Relaxed structures: In2AlAs3

In In2AlAs3, one Al atom in 5 was replaced by Si, Ga or Hg. All runs used one cell of 30 atoms, in which the atoms and the lattice relaxed.

Si substituting for Al in In2AlAs3 (I-4m2), 1 in 5, relaxed in PBE (GPAW):
{"group": "I-4", "cell": {"a": 9.517, "c": 18.167}, "sites": [["Al", "8g", 0.1019, 0.2, 0.2511], ["As", "2a", 0, 0, 0], ["As", "4e", 0, 0, 0.3241], ["As", "8g", 0.0974, 0.6947, 0.8236], ["As", "8g", 0.0981, 0.7012, 0.1761], ["As", "8g", 0.1017, 0.7002, 0.4985], ["In", "4f", 0, 0.5, 0.0882], ["In", "8g", 0.096, 0.2003, 0.5871], ["In", "8g", 0.1019, 0.2002, 0.9129], ["Si", "2d", 0, 0.5, 0.75]]}

Ga substituting for Al in In2AlAs3 (I-4m2), 1 in 5, relaxed in PBE (GPAW):
{"group": "I-4", "cell": {"a": 9.512, "c": 18.12}, "sites": [["Al", "8g", 0.0996, 0.2, 0.2501], ["As", "2a", 0, 0, 0], ["As", "4e", 0, 0, 0.3244], ["As", "8g", 0.0998, 0.7, 0.5], ["As", "8g", 0.1002, 0.6998, 0.1756], ["As", "8g", 0.1005, 0.7012, 0.825], ["Ga", "2d", 0, 0.5, 0.75], ["In", "4f", 0, 0.5, 0.0874], ["In", "8g", 0.1, 0.1998, 0.5873], ["In", "8g", 0.1004, 0.1999, 0.9127]]}

Hg substituting for Al in In2AlAs3 (I-4m2), 1 in 5, relaxed in PBE (GPAW):
{"group": "I-4", "cell": {"a": 9.598, "c": 18.022}, "sites": [["Al", "8g", 0.0919, 0.2007, 0.2488], ["As", "2a", 0, 0, 0], ["As", "4e", 0, 0, 0.3249], ["As", "8g", 0.0972, 0.6989, 0.5018], ["As", "8g", 0.1054, 0.6964, 0.1753], ["As", "8g", 0.1062, 0.7144, 0.8274], ["Hg", "2d", 0, 0.5, 0.75], ["In", "4f", 0, 0.5, 0.0867], ["In", "8g", 0.1008, 0.1991, 0.9127], ["In", "8g", 0.1042, 0.1985, 0.5872]]}
